Relaxed structures: Si5C4Ge

One point defect at a time was put into Si5C4Ge: C vacancy (site 2 of 2); Si vacancy (next to 3 C). The perfect cell has 30 atoms. Its lattice was held, and the atoms relaxed.

Si5C4Ge (Cm), relaxed in PBE (Quantum ESPRESSO):
{"group": "Cm", "cell": {"a": 5.595, "b": 16.56, "c": 3.16, "beta": 124.38}, "sites": [["C", "4b", 0.0028, 0.1114, 0.0029], ["C", "4b", 0.0064, 0.293, 0.0065], ["Ge", "2a", 0.0134, 0.5, 0.013], ["Si", "2a", 0.1427, 0, 0.1424], ["Si", "4b", 0.2654, 0.2016, 0.2656], ["Si", "4b", 0.2723, 0.3802, 0.2723]]}

A neutral C vacancy (site 2 of 2) in Si5C4Ge (Cm), 30-atom cell, relaxed in PBE (Quantum ESPRESSO):
29
Lattice="-3.1598 0 -4.6178 -6.3196 0 4.6178 1.5799 8.2801 2.3089" pbc="T T T"
C -1.645 3.345 -2.388
C -1.662 6.388 -2.388
Ge -4.414 0.049 -2.302
Si -3.117 3.307 -1.155
Si -3.081 6.3 -1.149
Si -2.75 0.019 -0.46
C -6.331 1.804 -0.05
C -6.425 4.843 -0.042
C -3.039 4.834 0.026
C -3.112 1.826 0.074
Si -7.955 1.972 0.947
Si -4.758 1.92 1.044
Si -4.713 4.929 1.037
Si -1.511 2.076 1.111
Si -8.135 4.908 1.114
Si -1.445 4.994 1.277
Si -4.693 8.279 1.489
C -4.71 3.408 2.194
C -4.719 6.459 2.201
Ge -4.95 0.005 2.357
C -1.565 3.452 2.407
C -1.554 6.509 2.475
Si -6.353 5.998 3.128
Si -6.332 3.5 3.197
Si -3.192 3.336 3.396
Si -3.225 6.336 3.397
Si -6.613 0.04 4.062
Ge -6.451 8.1 4.286
C -6.364 2.132 4.532

A neutral Si vacancy (next to 3 C) in Si5C4Ge (Cm), 30-atom cell, relaxed in PBE (Quantum ESPRESSO):
29
Lattice="-3.1598 0 -4.6178 -6.3196 0 4.6178 1.5799 8.2801 2.3089" pbc="T T T"
Ge -4.514 0.063 -2.273
C -1.583 3.371 -2.29
C -1.661 6.504 -2.341
Si -3.148 6.364 -1.185
Si -3.154 3.372 -1.136
Si -6.298 0.056 -0.789
Si -2.803 0.076 -0.711
C -6.321 1.852 0.032
C -0.022 1.877 0.026
C -6.323 4.927 0.006
C -3.145 4.909 0.038
C -0.013 4.925 0.037
C -3.136 1.875 0.072
Si -7.915 1.981 1.016
Si -4.737 1.997 1.115
Si -1.564 2.036 1.144
Si -7.908 4.993 1.116
Si -4.745 5.026 1.14
Si -1.566 5.02 1.166
C -4.742 3.492 2.32
C -4.69 6.557 2.289
Ge -4.939 0.063 2.371
C -1.574 3.487 2.366
C -1.551 6.539 2.362
Si -6.313 3.419 3.445
Si -3.169 3.408 3.449
Si -3.155 6.422 3.394
Ge -6.337 6.681 3.478
Si -6.729 0.045 3.844
